Tetragonal HfGeSi2O8 from first principles

HfGeSi2O8 was derived from HfSnSi2O8 (I-4m2; itself made from HfSiO4 by substitution) by replacing Sn by Ge.

How was it computed?
The geometry is from PBEsol (Quantum ESPRESSO, 60 Ry cutoff) under symmetry constraints. Single-point runs followed with the hybrid HSE06 (VASP). Values from the machine-learned potential SevenNet-l3i5 follow a separate relaxation.

Computing times, on virtual CPUs of a shared server
Method | k-points | One run
PBEsol (Quantum ESPRESSO) | 5×5×5 | 2.1 min on 4 CPUs
mBJ (VASP) | 5×5×5 | not given
HSE06 (VASP) | 3×3×3 | not given
SevenNet-l3i5 | n/a | 1.3 s on 1 CPU
One run is the wall time to compute the 12-atom cell from scratch, at fixed geometry with those k-points, plus any analysis of its bands, orbitals and charges, which differs between methods.

A machine-learned potential finds that this structure, once disturbed, distorts and gains at least 10 meV per atom.

Where are the atoms?
The crystal is tetragonal (I-4m2). Its primitive cell in POSCAR format:
HfGeSi2O8
1.0
3.1877 3.1877 2.9945
-3.1877 -3.1877 2.9945
3.1877 -3.1877 -2.9945
O Si Ge Hf
8 2 1 1
Direct
0.3165 0.1236 0.8071
0.3796 0.0644 0.3152
0.7492 0.0644 0.6848
0.3165 0.5095 0.1929
0.8764 0.6835 0.1929
0.9356 0.6204 0.6848
0.9356 0.2508 0.3152
0.4905 0.6835 0.8071
0.75 0.25 0.5
0.5 0.5 0
0.25 0.75 0.5
0 0 0

What does the calculation predict?
Property | Method and value
Band gap (eV) | PBEsol gives 1.59, HSE06 gives 3.25
Formation energy (eV/atom) | PBEsol gives −2.592, SevenNet-l3i5 gives −2.479
Volume per atom (Å³) | PBEsol gives 10.14, SevenNet-l3i5 gives 10.39
Harmonic-mean electron mass (m_e) | PBEsol gives 0.379
Harmonic-mean hole mass (m_e) | PBEsol gives 1.98

In PBEsol the gap is direct; the valence edge is mainly O p; the conduction edge is mainly Ge s and O p.

What is known of its stability?
At 0 K, SevenNet-l3i5 finds it unstable, with imaginary vibration at the zone centre (down to 114i cm⁻¹).